Relaxed structures: KNi2Sb2P2

Shear strain was applied to KNi2Sb2P2 between [010] and [001]. The strain is the decrease of the right angle between them, in hundredths of a radian. Indices refer to the conventional cell of the ordered crystal (Immm). Only the atoms relaxed in the strained cells.

KNi2Sb2P2 (Immm), +1.5% shear strain between [010] and [001], relaxed in r2SCAN (VASP):
{"group": "C2/m", "cell": {"a": 9.894, "b": 6.297, "c": 6.876, "beta": 133.16}, "sites": [["K", "2a", 0, 0, 0], ["Ni", "4h", 0, 0.1952, 0.5], ["P", "4i", 0.2437, 0, 0.7455], ["Sb", "4i", 0.0018, 0.5, 0.7365]]}

KNi2Sb2P2 (Immm), +1.5% shear strain between [010] and [001], relaxed in PBEsol (VASP):
{"group": "C2/m", "cell": {"a": 9.852, "b": 6.279, "c": 6.835, "beta": 133.06}, "sites": [["K", "2a", 0, 0, 0], ["Ni", "4h", 0, 0.1956, 0.5], ["P", "4i", 0.2435, 0, 0.7455], ["Sb", "4i", 0.0017, 0.5, 0.736]]}

KNi2Sb2P2 (Immm), +3% shear strain between [010] and [001], relaxed in r2SCAN (VASP):
{"group": "C2/m", "cell": {"a": 9.819, "b": 6.297, "c": 6.876, "beta": 132.71}, "sites": [["K", "2a", 0, 0, 0], ["Ni", "4h", 0, 0.1952, 0.5], ["P", "4i", 0.2436, 0, 0.7473], ["Sb", "4i", 0.0035, 0.5, 0.7381]]}

KNi2Sb2P2 (Immm), +3% shear strain between [010] and [001], relaxed in PBEsol (VASP):
{"group": "C2/m", "cell": {"a": 9.778, "b": 6.279, "c": 6.835, "beta": 132.61}, "sites": [["K", "2a", 0, 0, 0], ["Ni", "4h", 0, 0.1956, 0.5], ["P", "4i", 0.2435, 0, 0.7475], ["Sb", "4i", 0.0034, 0.5, 0.7375]]}

KNi2Sb2P2 (Immm), +4.5% shear strain between [010] and [001], relaxed in r2SCAN (VASP):
{"group": "C2/m", "cell": {"a": 9.745, "b": 6.297, "c": 6.877, "beta": 132.25}, "sites": [["K", "2a", 0, 0, 0], ["Ni", "4h", 0, 0.1952, 0.5], ["P", "4i", 0.2435, 0, 0.7491], ["Sb", "4i", 0.0052, 0.5, 0.7397]]}

KNi2Sb2P2 (Immm), +4.5% shear strain between [010] and [001], relaxed in PBEsol (VASP):
{"group": "C2/m", "cell": {"a": 9.703, "b": 6.279, "c": 6.836, "beta": 132.16}, "sites": [["K", "2a", 0, 0, 0], ["Ni", "4h", 0, 0.1956, 0.5], ["P", "4i", 0.2433, 0, 0.7494], ["Sb", "4i", 0.0051, 0.5, 0.7391]]}
